Relaxed structures from a DFT study of interstitial Ta in WSe2 (P63/mmc)

They can include metastable forms and reference structures, such as a clean host or a free molecule. Learned potentials proposed many of the starting structures, and made any amorphous part.

A periodic cell (Se76TaW38, charge +1, atomic moments summing to 3.1 μB), relaxed in r2SCAN+rVV10:
115
Lattice="-11.5501 -8.5737 0 -13.2001 5.7158 0 -6.6001 0 -13.1509" pbc="T T T"
Se -24.763 -4.752 -11.497
Se -21.457 -4.758 -11.494
Se -18.15 -4.778 -11.476
Se -14.842 -4.755 -11.497
Se -26.396 -1.895 -11.49
Se -23.101 -1.9 -11.51
Se -19.799 -1.915 -11.496
Se -16.498 -1.916 -11.502
Se -13.191 -1.895 -11.503
Se -9.887 -1.894 -11.476
Se -21.449 0.949 -11.492
Se -18.154 0.946 -11.491
Se -24.74 0.962 -11.497
Se -14.863 0.961 -11.503
Se -11.558 0.961 -11.496
Se -16.516 3.821 -11.475
Se -16.494 -7.617 -11.396
Se -8.253 0.953 -11.394
Se -19.802 3.807 -11.397
W -14.816 -6.638 -9.799
W -26.408 -3.801 -9.823
W -23.104 -3.798 -9.838
W -19.802 -3.817 -9.824
W -16.495 -3.815 -9.825
W -13.198 -3.801 -9.837
W -21.457 -0.956 -9.837
W -18.146 -0.959 -9.836
W -24.742 -0.949 -9.836
W -14.851 -0.948 -9.844
W -11.547 -0.942 -9.826
W -23.093 1.911 -9.823
W -19.802 1.87 -9.798
W -16.508 1.907 -9.824
W -13.21 1.909 -9.839
W -9.935 1.926 -9.806
W -18.151 -6.638 -9.75
W -8.274 -0.967 -9.748
W -18.131 4.749 -9.749
Se -11.55 -4.759 -8.173
Se -21.467 -4.746 -8.156
Se -14.832 -4.739 -8.151
Se -26.378 -1.896 -8.154
Se -23.101 -1.902 -8.168
Se -19.8 -1.904 -8.174
Se -16.492 -1.901 -8.174
Se -13.204 -1.895 -8.174
Se -21.458 0.934 -8.153
Se -18.144 0.93 -8.154
Se -14.852 0.95 -8.174
Se -11.573 0.962 -8.156
Se -13.2 3.815 -8.174
Se -16.475 -7.603 -8.114
Se -18.148 -4.727 -8.131
Se -9.933 -1.917 -8.13
Se -8.278 0.971 -8.116
Se -19.803 3.781 -8.108
Se -16.473 3.793 -8.131
Se -18.15 -6.673 -4.977
Se -14.877 -6.651 -5.02
Se -11.548 -6.639 -5.042
Se -23.072 -3.828 -5.035
Se -19.777 -3.819 -4.994
Se -16.498 -3.808 -4.977
Se -13.206 -3.788 -4.997
Se -9.892 -3.791 -4.998
Se -18.146 -0.962 -4.976
Se -14.858 -0.956 -4.977
Se -11.55 -0.953 -4.977
Se -8.249 -0.955 -4.982
Se -4.972 -0.962 -4.997
Se -21.417 -0.94 -5.021
Se -19.8 1.901 -4.978
Se -16.518 1.881 -5
Se -13.202 1.869 -5.02
Se -9.883 1.889 -4.995
Se -14.876 4.745 -5.036
W -13.219 -7.607 -3.402
W -11.548 -4.728 -3.353
W -23.076 -1.891 -3.403
W -16.534 3.78 -3.351
W -13.2 3.78 -3.401
W -21.415 -4.783 -3.344
W -18.14 -4.766 -3.312
W -14.842 -4.764 -3.327
W -8.257 -4.769 -3.328
W -19.803 -1.916 -3.325
W -16.499 -1.91 -3.307
W -13.204 -1.899 -3.315
W -9.893 -1.901 -3.314
W -6.608 -1.908 -3.315
W -18.152 0.943 -3.314
W -8.246 0.941 -3.313
W -4.942 0.943 -3.328
W -14.855 0.957 -3.326
W -11.548 0.959 -3.327
Se -11.548 -6.665 -1.754
Se -23.097 -3.811 -1.757
Se -14.856 4.759 -1.755
Se -14.834 -6.679 -1.676
Se -19.792 -3.819 -1.655
Se -13.196 -3.804 -1.66
Se -9.901 -3.807 -1.659
Se -6.61 -3.82 -1.654
Se -21.463 -0.964 -1.675
Se -4.954 -0.963 -1.66
Se -11.551 -0.943 -1.654
Se -16.508 1.898 -1.653
Se -13.2 1.92 -1.675
Se -9.893 1.9 -1.657
Se -6.588 1.894 -1.654
Se -16.487 -3.819 -1.648
Se -18.159 -0.963 -1.648
Se -8.249 -0.958 -1.641
Se -14.852 -0.942 -1.649
Ta 0 0 0

A periodic cell (Se76TaW38, charge +3, atomic moments summing to 1.6 μB), relaxed in r2SCAN+rVV10:
115
Lattice="-11.5501 -8.5737 0 -13.2001 5.7158 0 -6.6001 0 -13.1509" pbc="T T T"
Ta -6.604 -0.002 -13.147
Se -24.754 -4.751 -11.501
Se -21.459 -4.738 -11.503
Se -18.142 -4.747 -11.494
Se -14.832 -4.742 -11.501
Se -26.378 -1.896 -11.501
Se -23.097 -1.9 -11.508
Se -19.795 -1.909 -11.502
Se -16.491 -1.908 -11.502
Se -13.193 -1.891 -11.507
Se -9.9 -1.9 -11.51
Se -21.451 0.938 -11.51
Se -18.136 0.933 -11.502
Se -24.74 0.962 -11.506
Se -14.856 0.959 -11.503
Se -11.57 0.967 -11.51
Se -8.269 1.006 -11.466
Se -19.766 3.77 -11.465
Se -16.487 3.813 -11.493
Se -16.469 -7.6 -11.444
W -18.144 -6.629 -9.8
W -14.808 -6.64 -9.825
W -26.399 -3.799 -9.831
W -23.102 -3.798 -9.839
W -19.798 -3.81 -9.833
W -16.489 -3.808 -9.831
W -13.187 -3.795 -9.842
W -21.449 -0.954 -9.841
W -18.142 -0.96 -9.837
W -8.26 -0.955 -9.834
W -24.738 -0.944 -9.84
W -14.845 -0.947 -9.84
W -11.542 -0.937 -9.845
W -23.086 1.912 -9.845
W -19.798 1.865 -9.832
W -16.503 1.909 -9.833
W -13.207 1.913 -9.84
W -9.936 1.931 -9.832
W -18.117 4.753 -9.8
Se -16.476 -7.604 -8.161
Se -21.46 -4.752 -8.167
Se -18.145 -4.741 -8.151
Se -14.826 -4.744 -8.165
Se -11.537 -4.75 -8.179
Se -26.379 -1.89 -8.163
Se -23.095 -1.898 -8.172
Se -19.799 -1.903 -8.173
Se -16.489 -1.901 -8.171
Se -13.189 -1.891 -8.178
Se -9.894 -1.897 -8.175
Se -21.45 0.945 -8.17
Se -18.148 0.94 -8.166
Se -14.85 0.955 -8.174
Se -11.561 0.964 -8.17
Se -8.265 0.964 -8.175
Se -19.802 3.796 -8.175
Se -16.483 3.806 -8.152
Se -13.198 3.818 -8.172
Se -18.152 -6.676 -4.975
Se -14.866 -6.664 -4.996
Se -11.548 -6.654 -4.973
Se -23.084 -3.821 -4.973
Se -19.789 -3.822 -4.977
Se -16.499 -3.813 -4.974
Se -13.201 -3.797 -4.981
Se -9.9 -3.803 -4.977
Se -21.455 -0.961 -4.973
Se -18.161 -0.967 -4.97
Se -14.861 -0.957 -4.976
Se -11.551 -0.955 -4.974
Se -8.255 -0.96 -4.976
Se -4.971 -0.967 -4.985
Se -19.813 1.892 -4.969
Se -16.523 1.886 -4.983
Se -13.205 1.883 -4.996
Se -9.89 1.894 -4.981
Se -14.874 4.746 -4.987
W -13.232 -7.61 -3.348
W -21.415 -4.789 -3.315
W -18.143 -4.771 -3.307
W -14.847 -4.766 -3.315
W -8.264 -4.77 -3.303
W -11.552 -4.724 -3.316
W -23.089 -1.902 -3.315
W -19.807 -1.921 -3.303
W -16.505 -1.911 -3.307
W -13.207 -1.898 -3.31
W -9.901 -1.904 -3.306
W -6.612 -1.913 -3.308
W -18.163 0.937 -3.306
W -8.248 0.94 -3.308
W -4.951 0.941 -3.317
W -14.86 0.951 -3.317
W -11.551 0.952 -3.315
W -16.543 3.782 -3.323
W -13.205 3.772 -3.348
Se -14.863 -6.671 -1.654
Se -11.582 -6.63 -1.682
Se -23.082 -3.861 -1.681
Se -13.208 1.89 -1.654
Se -14.881 4.742 -1.705
Se -19.78 -3.824 -1.638
Se -16.494 -3.817 -1.645
Se -13.213 -3.791 -1.645
Se -9.898 -3.796 -1.637
Se -6.61 -3.82 -1.642
Se -21.45 -0.958 -1.638
Se -18.157 -0.967 -1.64
Se -8.253 -0.958 -1.639
Se -4.972 -0.962 -1.647
Se -14.859 -0.95 -1.646
Se -11.555 -0.948 -1.645
Se -16.518 1.884 -1.647
Se -9.891 1.881 -1.644
Se -6.596 1.893 -1.646

A periodic cell (Se76TaW38, atomic moments summing to 0.7 μB), relaxed in r2SCAN+rVV10:
115
Lattice="-11.5501 -8.5737 0 -13.2001 5.7158 0 -6.6001 0 -13.1509" pbc="T T T"
Se -28.767 -1.359 -12.469
Ta -17.381 -8.127 -11.545
Se -8.359 0.901 -11.455
Se -19.904 3.744 -11.458
Se -24.751 -4.767 -11.392
Se -21.45 -4.757 -11.378
Se -23.089 -1.908 -11.378
Se -19.796 -1.924 -11.38
Se -16.507 -1.895 -11.394
Se -13.2 -1.891 -11.384
Se -9.938 -1.927 -11.378
Se -21.453 0.93 -11.368
Se -24.745 0.951 -11.367
Se -18.153 0.953 -11.38
Se -14.871 0.969 -11.387
Se -11.567 0.961 -11.379
Se -18.144 -4.812 -11.344
Se -14.803 -4.639 -11.349
Se -26.278 -1.921 -11.344
Se -16.545 3.846 -11.346
W -14.914 -6.698 -9.826
W -26.389 -3.82 -9.717
W -23.104 -3.815 -9.717
W -19.798 -3.822 -9.703
W -16.502 -3.789 -9.719
W -13.168 -3.776 -9.686
W -21.449 -0.973 -9.71
W -18.151 -0.952 -9.721
W -8.294 -0.977 -9.71
W -24.708 -0.941 -9.683
W -14.857 -0.944 -9.725
W -11.567 -0.944 -9.714
W -23.104 1.895 -9.706
W -19.803 1.896 -9.697
W -16.514 1.915 -9.708
W -13.213 1.91 -9.723
W -9.915 1.912 -9.699
W -18.291 -6.675 -9.601
W -18.235 4.646 -9.604
Se -16.528 -7.636 -8.073
Se -14.858 -4.812 -8.103
Se -26.455 -1.885 -8.102
Se -19.792 -1.91 -8.054
Se -16.496 -1.897 -8.056
Se -14.858 0.955 -8.061
Se -11.57 0.965 -8.05
Se -13.202 3.808 -8.052
Se -21.459 -4.763 -8.045
Se -11.543 -4.76 -8.021
Se -18.13 -4.712 -8.006
Se -6.69 -1.952 -7.987
Se -23.089 -1.925 -8.033
Se -13.214 -1.88 -8.038
Se -9.935 -1.916 -8.047
Se -21.447 0.935 -8.048
Se -18.152 0.945 -8.049
Se -8.339 0.905 -7.989
Se -16.452 3.8 -8.005
Se -11.575 -6.655 -4.957
Se -19.775 -3.861 -4.967
Se -23.102 -3.838 -4.954
Se -9.929 -3.761 -4.962
Se -21.429 -0.94 -5.025
Se -18.08 -0.935 -4.969
Se -19.748 1.956 -4.968
Se -18.135 -6.678 -4.895
Se -14.854 -6.659 -4.895
Se -16.477 -3.814 -4.901
Se -13.206 -3.792 -4.899
Se -14.822 -0.943 -4.893
Se -11.55 -0.935 -4.888
Se -8.243 -0.932 -4.896
Se -4.931 -0.93 -4.898
Se -16.467 1.922 -4.904
Se -13.193 1.899 -4.893
Se -9.895 1.892 -4.894
Se -14.85 4.766 -4.905
W -8.233 -4.699 -3.374
W -19.737 -1.925 -3.377
W -13.193 -7.612 -3.253
W -21.438 -4.751 -3.274
W -18.139 -4.764 -3.25
W -11.535 -4.757 -3.275
W -23.101 -1.905 -3.347
W -16.479 -1.897 -3.252
W -6.583 -1.892 -3.251
W -18.137 0.96 -3.28
W -13.191 3.816 -3.252
W -14.837 -4.759 -3.228
W -13.187 -1.896 -3.222
W -9.894 -1.895 -3.244
W -14.839 0.958 -3.225
W -11.544 0.961 -3.221
W -8.237 0.96 -3.226
W -4.939 0.96 -3.222
W -16.492 3.818 -3.235
Se -21.373 -0.91 -1.861
Se -14.829 -6.664 -1.564
Se -11.511 -6.677 -1.628
Se -23.089 -3.771 -1.628
Se -19.794 -3.77 -1.623
Se -16.497 -3.801 -1.578
Se -13.169 -3.817 -1.575
Se -9.864 -3.827 -1.621
Se -6.606 -3.819 -1.629
Se -18.162 -0.955 -1.631
Se -14.848 -0.951 -1.562
Se -8.238 -0.955 -1.573
Se -4.946 -0.953 -1.565
Se -11.532 -0.95 -1.558
Se -16.511 1.903 -1.579
Se -13.193 1.924 -1.563
Se -9.889 1.937 -1.574
Se -6.593 1.921 -1.562
Se -14.834 4.775 -1.578

A periodic cell (Se76TaW38, charge -1, atomic moments summing to 1.6 μB), relaxed in r2SCAN+rVV10:
115
Lattice="-11.5501 -8.5737 0 -13.2001 5.7158 0 -6.6001 0 -13.1509" pbc="T T T"
Se -28.874 -1.425 -12.447
Se -24.739 -4.772 -11.386
Se -21.44 -4.741 -11.363
Se -18.177 -4.726 -11.376
Se -14.823 -4.647 -11.372
Se -26.294 -1.937 -11.366
Se -23.091 -1.906 -11.382
Se -19.806 -1.884 -11.377
Se -16.507 -1.885 -11.383
Se -13.194 -1.895 -11.39
Se -9.942 -1.928 -11.395
Se -24.75 0.946 -11.37
Se -21.455 0.939 -11.37
Se -8.349 0.923 -11.434
Se -18.14 0.957 -11.362
Se -14.848 0.951 -11.39
Se -11.561 0.965 -11.381
Se -19.878 3.743 -11.436
Se -16.489 3.781 -11.374
Ta -17.374 -8.117 -11.25
W -14.881 -6.678 -9.843
W -26.389 -3.838 -9.717
W -23.1 -3.806 -9.715
W -19.792 -3.758 -9.687
W -16.517 -3.785 -9.719
W -13.188 -3.783 -9.701
W -24.724 -0.959 -9.696
W -21.464 -0.956 -9.707
W -8.314 -0.992 -9.723
W -18.154 -0.942 -9.71
W -14.838 -0.948 -9.724
W -11.559 -0.947 -9.717
W -23.108 1.904 -9.711
W -19.815 1.891 -9.686
W -16.463 1.893 -9.691
W -13.206 1.901 -9.719
W -9.925 1.909 -9.691
W -18.428 -6.475 -9.58
W -18.138 4.437 -9.581
Se -16.594 -7.667 -8.231
Se -14.868 -4.819 -8.109
Se -26.467 -1.892 -8.109
Se -16.484 -1.89 -8.059
Se -13.189 3.809 -8.054
Se -11.554 -4.767 -8.041
Se -21.457 -4.745 -8.044
Se -6.702 -1.964 -7.979
Se -23.104 -1.918 -8.034
Se -19.808 -1.865 -8.035
Se -13.203 -1.896 -8.043
Se -9.937 -1.917 -8.045
Se -21.464 0.942 -8.041
Se -18.14 0.948 -8.041
Se -14.827 0.93 -8.043
Se -8.357 0.903 -7.984
Se -11.57 0.96 -8.045
Se -18.134 -4.621 -7.94
Se -16.38 3.76 -7.942
Se -19.785 -3.854 -4.961
Se -9.932 -3.766 -4.958
Se -21.436 -0.94 -5.01
Se -18.088 -0.937 -4.961
Se -19.755 1.95 -4.962
Se -18.14 -6.677 -4.898
Se -14.859 -6.662 -4.898
Se -11.575 -6.658 -4.947
Se -23.106 -3.83 -4.943
Se -16.48 -3.813 -4.898
Se -13.212 -3.796 -4.899
Se -14.829 -0.944 -4.891
Se -11.556 -0.938 -4.888
Se -8.247 -0.935 -4.896
Se -4.935 -0.931 -4.901
Se -16.472 1.918 -4.901
Se -13.197 1.902 -4.891
Se -9.902 1.895 -4.895
Se -14.849 4.769 -4.899
W -8.237 -4.703 -3.362
W -19.746 -1.921 -3.363
W -21.443 -4.752 -3.269
W -18.146 -4.763 -3.251
W -11.542 -4.757 -3.271
W -23.1 -1.901 -3.325
W -6.586 -1.892 -3.252
W -18.141 0.96 -3.273
W -13.198 -7.61 -3.248
W -14.843 -4.762 -3.227
W -16.484 -1.898 -3.247
W -13.192 -1.898 -3.221
W -9.899 -1.897 -3.244
W -14.842 0.957 -3.223
W -11.548 0.959 -3.221
W -8.243 0.961 -3.229
W -4.944 0.96 -3.224
W -16.496 3.819 -3.234
W -13.192 3.816 -3.246
Se -21.371 -0.904 -1.827
Se -14.837 -6.665 -1.562
Se -11.52 -6.669 -1.618
Se -23.088 -3.777 -1.617
Se -19.8 -3.774 -1.618
Se -16.503 -3.804 -1.576
Se -13.178 -3.817 -1.573
Se -9.872 -3.826 -1.617
Se -6.609 -3.816 -1.624
Se -18.164 -0.955 -1.624
Se -14.851 -0.952 -1.56
Se -11.537 -0.951 -1.558
Se -8.243 -0.955 -1.575
Se -4.95 -0.953 -1.566
Se -16.513 1.904 -1.576
Se -13.196 1.922 -1.56
Se -9.894 1.932 -1.573
Se -6.599 1.92 -1.565
Se -14.839 4.774 -1.574

A periodic cell (Se76TaW38, charge -2, atomic moments summing to 0.8 μB), relaxed in r2SCAN+rVV10:
115
Lattice="-11.5501 -8.5737 0 -13.2001 5.7158 0 -6.6001 0 -13.1509" pbc="T T T"
Se -29.037 -1.522 -12.432
Se -24.727 -4.778 -11.4
Se -21.415 -4.736 -11.365
Se -18.196 -4.696 -11.389
Se -14.847 -4.666 -11.413
Se -26.315 -1.952 -11.409
Se -23.086 -1.91 -11.413
Se -16.508 -1.879 -11.393
Se -13.19 -1.902 -11.418
Se -9.949 -1.936 -11.427
Se -19.803 -1.847 -11.401
Se -24.756 0.937 -11.396
Se -14.82 0.934 -11.42
Se -8.302 0.922 -11.41
Se -21.452 0.955 -11.397
Se -18.12 0.975 -11.359
Se -11.541 0.962 -11.404
Se -16.474 3.748 -11.386
Se -19.856 3.775 -11.409
Ta -17.342 -8.104 -10.905
W -14.861 -6.671 -9.882
W -26.386 -3.853 -9.731
W -23.086 -3.8 -9.737
W -16.53 -3.781 -9.73
W -13.207 -3.791 -9.738
W -19.775 -3.688 -9.691
W -24.729 -0.978 -9.734
W -14.82 -0.952 -9.744
W -11.553 -0.957 -9.74
W -8.357 -1.018 -9.726
W -21.468 -0.939 -9.729
W -18.155 -0.927 -9.72
W -23.114 1.905 -9.736
W -19.828 1.891 -9.693
W -16.391 1.874 -9.693
W -13.194 1.885 -9.737
W -9.922 1.898 -9.701
W -18.495 -6.336 -9.536
W -18.052 4.299 -9.53
Se -16.629 -7.691 -8.343
Se -14.874 -4.826 -8.134
Se -11.569 -4.781 -8.081
Se -21.443 -4.732 -8.064
Se -26.468 -1.897 -8.136
Se -23.108 -1.913 -8.06
Se -16.474 -1.878 -8.079
Se -13.197 -1.916 -8.069
Se -21.481 0.941 -8.053
Se -18.12 0.96 -8.054
Se -11.567 0.952 -8.058
Se -13.165 3.805 -8.08
Se -6.73 -1.984 -7.984
Se -9.962 -1.937 -8.045
Se -19.816 -1.814 -8.035
Se -14.785 0.902 -8.04
Se -8.377 0.888 -7.993
Se -18.136 -4.539 -7.894
Se -16.304 3.718 -7.897
Se -19.791 -3.847 -4.952
Se -9.928 -3.777 -4.957
Se -21.436 -0.941 -4.996
Se -18.094 -0.939 -4.959
Se -19.759 1.94 -4.963
Se -18.142 -6.676 -4.911
Se -14.858 -6.664 -4.908
Se -11.566 -6.662 -4.943
Se -23.103 -3.823 -4.94
Se -16.481 -3.811 -4.905
Se -13.211 -3.8 -4.906
Se -14.831 -0.946 -4.898
Se -11.557 -0.94 -4.898
Se -8.25 -0.939 -4.906
Se -4.936 -0.935 -4.913
Se -16.475 1.914 -4.903
Se -13.197 1.903 -4.897
Se -9.905 1.898 -4.905
Se -14.845 4.77 -4.904
W -8.236 -4.712 -3.351
W -13.199 -7.611 -3.252
W -21.447 -4.756 -3.266
W -18.146 -4.763 -3.256
W -11.545 -4.76 -3.271
W -23.093 -1.898 -3.309
W -19.75 -1.915 -3.349
W -9.901 -1.9 -3.251
W -6.589 -1.896 -3.259
W -18.141 0.957 -3.272
W -14.846 -4.764 -3.234
W -16.485 -1.9 -3.249
W -13.195 -1.901 -3.228
W -14.842 0.955 -3.227
W -11.55 0.957 -3.228
W -8.246 0.959 -3.239
W -4.946 0.958 -3.234
W -16.496 3.818 -3.241
W -13.192 3.814 -3.248
Se -21.367 -0.901 -1.785
Se -14.841 -6.667 -1.568
Se -11.527 -6.666 -1.616
Se -23.088 -3.785 -1.612
Se -19.799 -3.78 -1.615
Se -16.503 -3.807 -1.577
Se -13.183 -3.818 -1.577
Se -9.876 -3.824 -1.615
Se -6.607 -3.813 -1.621
Se -18.158 -0.954 -1.617
Se -14.85 -0.953 -1.563
Se -11.538 -0.953 -1.564
Se -8.245 -0.956 -1.583
Se -4.951 -0.952 -1.574
Se -16.51 1.906 -1.578
Se -13.195 1.918 -1.562
Se -9.894 1.924 -1.577
Se -6.6 1.917 -1.573
Se -14.84 4.773 -1.578

A periodic cell (Se76TaW38, charge +2, atomic moments summing to 2.3 μB), relaxed in r2SCAN+rVV10:
115
Lattice="-11.5501 -8.5737 0 -13.2001 5.7158 0 -6.6001 0 -13.1509" pbc="T T T"
Se -24.761 -4.755 -11.503
Se -21.456 -4.754 -11.501
Se -18.149 -4.776 -11.48
Se -14.842 -4.752 -11.499
Se -26.393 -1.9 -11.499
Se -23.1 -1.902 -11.512
Se -19.799 -1.913 -11.503
Se -16.498 -1.914 -11.506
Se -13.192 -1.893 -11.506
Se -9.888 -1.893 -11.48
Se -21.452 0.948 -11.499
Se -18.149 0.944 -11.499
Se -24.741 0.963 -11.503
Se -14.862 0.96 -11.506
Se -11.562 0.96 -11.5
Se -16.514 3.82 -11.48
Se -16.498 -7.617 -11.397
Se -8.253 0.956 -11.398
Se -19.8 3.808 -11.396
W -18.151 -6.633 -9.754
W -14.815 -6.644 -9.816
W -26.406 -3.804 -9.829
W -23.103 -3.802 -9.844
W -19.801 -3.814 -9.83
W -16.498 -3.813 -9.83
W -13.195 -3.799 -9.843
W -21.454 -0.955 -9.843
W -18.146 -0.959 -9.842
W -8.278 -0.967 -9.754
W -24.743 -0.95 -9.843
W -14.851 -0.95 -9.847
W -11.549 -0.944 -9.83
W -23.095 1.911 -9.83
W -19.8 1.865 -9.816
W -16.508 1.907 -9.83
W -13.211 1.909 -9.842
W -9.937 1.928 -9.818
W -18.123 4.749 -9.753
Se -11.55 -4.76 -8.179
Se -21.465 -4.746 -8.164
Se -14.833 -4.742 -8.164
Se -26.379 -1.896 -8.163
Se -23.099 -1.902 -8.178
Se -19.801 -1.902 -8.178
Se -16.493 -1.9 -8.177
Se -13.205 -1.896 -8.178
Se -21.457 0.936 -8.163
Se -18.145 0.932 -8.162
Se -14.852 0.949 -8.178
Se -11.572 0.963 -8.164
Se -13.198 3.815 -8.178
Se -16.47 -7.601 -8.126
Se -18.148 -4.725 -8.135
Se -9.932 -1.917 -8.135
Se -8.281 0.973 -8.126
Se -19.801 3.778 -8.125
Se -16.471 3.793 -8.135
Se -18.152 -6.673 -4.973
Se -14.879 -6.651 -5.016
Se -11.549 -6.636 -5.026
Se -23.07 -3.831 -5.025
Se -19.778 -3.821 -4.987
Se -16.498 -3.807 -4.973
Se -13.206 -3.79 -4.989
Se -9.894 -3.794 -4.988
Se -18.145 -0.962 -4.973
Se -14.857 -0.957 -4.974
Se -11.55 -0.956 -4.973
Se -8.251 -0.956 -4.973
Se -4.972 -0.962 -4.988
Se -21.418 -0.941 -5.015
Se -19.8 1.902 -4.972
Se -16.518 1.884 -4.987
Se -13.202 1.867 -5.016
Se -9.886 1.888 -4.987
Se -14.88 4.743 -5.025
W -13.227 -7.607 -3.398
W -23.072 -1.891 -3.397
W -13.199 3.775 -3.397
W -21.413 -4.786 -3.333
W -18.139 -4.767 -3.308
W -14.843 -4.765 -3.321
W -8.255 -4.769 -3.321
W -11.55 -4.723 -3.335
W -19.802 -1.914 -3.321
W -16.499 -1.908 -3.304
W -13.204 -1.899 -3.309
W -9.897 -1.903 -3.308
W -6.607 -1.908 -3.308
W -18.155 0.941 -3.308
W -8.247 0.944 -3.307
W -4.944 0.946 -3.322
W -14.852 0.955 -3.321
W -11.549 0.956 -3.321
W -16.536 3.786 -3.335
Se -11.55 -6.666 -1.755
Se -23.097 -3.814 -1.753
Se -14.852 4.759 -1.754
Se -14.836 -6.678 -1.671
Se -19.788 -3.819 -1.651
Se -13.202 -3.802 -1.652
Se -9.898 -3.806 -1.652
Se -21.462 -0.965 -1.671
Se -4.958 -0.958 -1.652
Se -16.508 1.894 -1.652
Se -13.201 1.917 -1.671
Se -9.895 1.896 -1.65
Se -16.488 -3.818 -1.645
Se -6.609 -3.821 -1.648
Se -18.159 -0.965 -1.645
Se -8.251 -0.956 -1.639
Se -14.852 -0.944 -1.645
Se -11.552 -0.945 -1.648
Se -6.589 1.897 -1.648
Ta 0 0 0

A periodic cell (Se76TaW38, charge +4, atomic moments summing to 0.8 μB), relaxed in r2SCAN+rVV10:
115
Lattice="-11.5501 -8.5737 0 -13.2001 5.7158 0 -6.6001 0 -13.1509" pbc="T T T"
Ta -6.604 -0.005 -13.142
Se -19.791 3.721 -11.563
Se -16.468 -7.533 -11.518
Se -24.745 -4.755 -11.519
Se -21.462 -4.729 -11.514
Se -18.141 -4.722 -11.51
Se -14.823 -4.728 -11.514
Se -26.365 -1.893 -11.529
Se -23.094 -1.905 -11.518
Se -19.795 -1.913 -11.51
Se -16.485 -1.91 -11.509
Se -13.198 -1.893 -11.518
Se -9.922 -1.909 -11.543
Se -21.46 0.916 -11.534
Se -18.128 0.911 -11.532
Se -14.85 0.949 -11.519
Se -24.741 0.957 -11.521
Se -11.576 0.967 -11.529
Se -8.271 1.046 -11.513
Se -16.468 3.803 -11.542
W -14.801 -6.643 -9.857
W -26.398 -3.795 -9.864
W -13.179 -3.795 -9.851
W -21.447 -0.959 -9.851
W -24.735 -0.946 -9.854
W -11.543 -0.935 -9.864
W -8.254 -0.95 -9.906
W -23.082 1.909 -9.868
W -19.794 1.86 -9.874
W -16.507 1.907 -9.867
W -13.208 1.914 -9.856
W -9.938 1.932 -9.856
W -18.133 4.767 -9.904
W -18.141 -6.617 -9.835
W -23.104 -3.799 -9.847
W -19.798 -3.81 -9.84
W -16.486 -3.808 -9.839
W -18.141 -0.963 -9.848
W -14.843 -0.947 -9.847
Se -16.48 -7.621 -8.217
Se -21.461 -4.761 -8.177
Se -14.822 -4.758 -8.179
Se -11.528 -4.752 -8.191
Se -18.142 -4.748 -8.164
Se -26.384 -1.897 -8.186
Se -23.096 -1.9 -8.179
Se -19.797 -1.904 -8.179
Se -16.487 -1.902 -8.177
Se -13.182 -1.891 -8.187
Se -9.872 -1.888 -8.216
Se -21.439 0.954 -8.193
Se -18.15 0.951 -8.192
Se -14.858 0.964 -8.191
Se -11.558 0.962 -8.187
Se -8.256 0.953 -8.218
Se -19.794 3.813 -8.249
Se -16.517 3.826 -8.215
Se -13.21 3.818 -8.188
Se -18.141 -6.677 -4.963
Se -19.793 -3.821 -4.964
Se -16.492 -3.822 -4.96
Se -13.2 -3.809 -4.958
Se -9.912 -3.811 -4.958
Se -18.168 -0.967 -4.965
Se -14.863 -0.956 -4.973
Se -11.553 -0.955 -4.971
Se -8.255 -0.958 -4.972
Se -4.967 -0.961 -4.966
Se -19.823 1.894 -4.96
Se -16.528 1.901 -4.972
Se -13.209 1.89 -4.987
Se -9.89 1.903 -4.973
Se -14.835 -6.683 -4.938
Se -11.557 -6.67 -4.905
Se -23.094 -3.811 -4.935
Se -21.476 -0.969 -4.938
Se -14.871 4.763 -4.935
W -13.218 -7.624 -3.25
W -21.414 -4.788 -3.295
W -18.143 -4.772 -3.296
W -14.844 -4.765 -3.285
W -8.269 -4.767 -3.284
W -11.556 -4.721 -3.277
W -23.095 -1.907 -3.25
W -19.808 -1.923 -3.289
W -16.507 -1.911 -3.303
W -13.209 -1.895 -3.302
W -9.903 -1.9 -3.299
W -6.616 -1.912 -3.297
W -18.171 0.937 -3.301
W -8.247 0.941 -3.303
W -4.953 0.937 -3.288
W -14.865 0.95 -3.312
W -11.552 0.952 -3.311
W -16.55 3.785 -3.295
W -13.208 3.76 -3.318
Se -14.882 -6.662 -1.61
Se -11.556 -6.59 -1.589
Se -23.082 -3.897 -1.638
Se -19.775 -3.824 -1.623
Se -16.501 -3.807 -1.632
Se -13.221 -3.771 -1.619
Se -9.891 -3.776 -1.617
Se -6.61 -3.815 -1.63
Se -18.153 -0.965 -1.634
Se -8.256 -0.953 -1.633
Se -4.986 -0.964 -1.623
Se -21.43 -0.949 -1.61
Se -14.865 -0.948 -1.642
Se -11.556 -0.945 -1.64
Se -16.527 1.871 -1.638
Se -13.209 1.865 -1.641
Se -9.889 1.872 -1.637
Se -6.605 1.897 -1.632
Se -14.881 4.677 -1.635
